Relaxed structures: AlVO4

Films of AlVO4 with (110) faces were cut to different thicknesses. Each has the bulk's composition, and bare surfaces. Indices refer to the conventional cell of the ordered crystal (Cmcm). The in-plane lattice was held at the bulk's, and all atoms relaxed.

The (110) surface of AlVO4 (Cmcm), 4.5 Å film, relaxed in r2SCAN (VASP):
12
Lattice="5.8247 0 0 0 4.8824 0 0 0 16.2581" pbc="T T F"
O 2.944 0.154 7.088
O 5.793 0.154 7.088
O 1.456 2.646 7.27
O 4.368 2.66 7.255
V 4.368 4.376 7.79
Al 0 1.786 8.129
Al 2.912 1.786 8.129
V 1.456 4.079 8.468
O 1.456 0.912 9.003
O 4.368 0.927 8.988
O 0.031 3.418 9.17
O 2.881 3.418 9.17

The (110) surface of AlVO4 (Cmcm), 4.5 Å film, relaxed in PBEsol (VASP):
12
Lattice="5.8352 0 0 0 4.8845 0 0 0 16.2581" pbc="T T F"
O 2.952 0.147 7.084
O 5.801 0.147 7.084
O 1.459 2.651 7.26
O 4.376 2.664 7.258
V 4.376 4.382 7.795
Al 0 1.787 8.129
Al 2.918 1.787 8.129
V 1.459 4.077 8.463
O 1.459 0.91 9
O 4.376 0.923 8.998
O 0.034 3.428 9.174
O 2.883 3.428 9.174

The (110) surface of AlVO4 (Cmcm), 4.5 Å film, relaxed in HSE06 (VASP):
12
Lattice="5.8389 0 0 0 4.8877 0 0 0 16.2581" pbc="T T F"
O 2.984 0.165 7.064
O 5.774 0.165 7.064
O 1.46 2.672 7.277
O 4.379 2.681 7.292
V 4.379 4.405 7.764
Al 0 1.788 8.129
Al 2.919 1.788 8.129
V 1.46 4.059 8.494
O 1.46 0.895 8.966
O 4.379 0.904 8.981
O 0.064 3.411 9.195
O 2.855 3.411 9.195

The (110) surface of AlVO4 (Cmcm), 9.1 Å film, relaxed in r2SCAN (VASP):
24
Lattice="5.8247 0 0 0 4.8824 0 0 0 20.8054" pbc="T T F"
O 3.074 0.299 7.146
O 5.663 0.299 7.146
O 1.456 2.544 7.107
O 4.368 2.712 7.282
V 4.368 4.406 7.822
Al 0.102 1.94 7.934
Al 2.81 1.94 7.934
O 1.456 0.963 9.17
O 4.368 1.047 9.235
O 0.046 3.449 9.223
O 2.866 3.449 9.223
V 1.456 4.244 9.769
V 4.368 1.115 11.037
O 2.958 1.91 11.582
O 5.778 1.91 11.582
O 1.456 4.312 11.571
O 4.368 4.395 11.635
Al 3.015 3.419 12.872
Al 5.722 3.419 12.872
V 1.456 0.953 12.984
O 1.456 2.647 13.523
O 0.162 0.178 13.66
O 2.75 0.178 13.66
O 4.368 2.815 13.699

The (110) surface of AlVO4 (Cmcm), 9.1 Å film, relaxed in PBEsol (VASP):
24
Lattice="5.8352 0 0 0 4.8845 0 0 0 20.8054" pbc="T T F"
O 3.08 0.291 7.141
O 5.672 0.291 7.141
O 1.459 2.54 7.096
O 4.376 2.717 7.277
V 4.376 4.408 7.822
Al 0.102 1.937 7.938
Al 2.816 1.937 7.938
O 1.459 0.966 9.175
O 4.376 1.051 9.224
O 0.053 3.458 9.224
O 2.865 3.458 9.224
V 1.459 4.251 9.777
V 4.376 1.11 11.028
O 2.97 1.903 11.581
O 5.782 1.903 11.581
O 1.459 4.31 11.581
O 4.376 4.395 11.631
Al 3.019 3.424 12.867
Al 5.733 3.424 12.867
V 1.459 0.953 12.983
O 1.459 2.644 13.528
O 0.163 0.186 13.664
O 2.755 0.186 13.664
O 4.376 2.821 13.71

The (110) surface of AlVO4 (Cmcm), 13.6 Å film, relaxed in r2SCAN (VASP):
36
Lattice="5.8247 0 0 0 4.8824 0 0 0 25.3527" pbc="T T F"
O 3.07 0.307 7.156
O 5.667 0.307 7.156
O 1.456 2.548 7.164
O 4.368 2.722 7.267
V 4.368 4.405 7.815
Al 0.088 1.938 7.965
Al 2.824 1.938 7.965
O 1.456 0.975 9.23
O 4.368 1.099 9.221
O 0.018 3.476 9.231
O 2.894 3.476 9.231
V 1.456 4.23 9.766
V 4.368 1.179 11.035
O 3.066 2.031 11.6
O 5.671 2.031 11.6
O 1.456 4.163 11.556
O 4.368 4.426 11.749
Al 0 3.573 12.676
Al 2.912 3.573 12.676
O 1.456 2.719 13.604
O 0.154 0.232 13.753
O 2.759 0.232 13.753
O 4.368 2.983 13.797
V 1.456 1.083 14.318
V 4.368 2.915 15.587
O 1.456 1.164 16.131
O 4.368 1.288 16.122
O 2.931 3.669 16.121
O 5.806 3.669 16.121
Al 3 0.325 17.388
Al 5.737 0.325 17.388
V 1.456 2.74 17.537
O 1.456 4.423 18.085
O 0.158 1.956 18.197
O 2.755 1.956 18.197
O 4.368 4.597 18.189

The (110) surface of AlVO4 (Cmcm), 13.6 Å film, relaxed in PBEsol (VASP):
36
Lattice="5.8352 0 0 0 4.8845 0 0 0 25.3527" pbc="T T F"
O 3.075 0.3 7.157
O 5.677 0.3 7.157
O 1.459 2.553 7.158
O 4.376 2.728 7.264
V 4.376 4.407 7.821
Al 0.089 1.938 7.972
Al 2.829 1.938 7.972
O 1.459 0.978 9.236
O 4.376 1.105 9.217
O 0.018 3.487 9.236
O 2.9 3.487 9.236
V 1.459 4.234 9.767
V 4.376 1.177 11.031
O 3.075 2.028 11.596
O 5.677 2.028 11.596
O 1.459 4.165 11.556
O 4.376 4.43 11.75
Al 0 3.574 12.676
Al 2.918 3.574 12.676
O 1.459 2.718 13.603
O 0.158 0.236 13.757
O 2.76 0.236 13.757
O 4.376 2.983 13.797
V 1.459 1.087 14.322
V 4.376 2.914 15.585
O 1.459 1.159 16.135
O 4.376 1.285 16.117
O 2.935 3.661 16.117
O 5.818 3.661 16.117
Al 3.006 0.326 17.381
Al 5.747 0.326 17.381
V 1.459 2.741 17.532
O 1.459 4.421 18.088
O 0.158 1.964 18.196
O 2.76 1.964 18.196
O 4.376 4.595 18.195
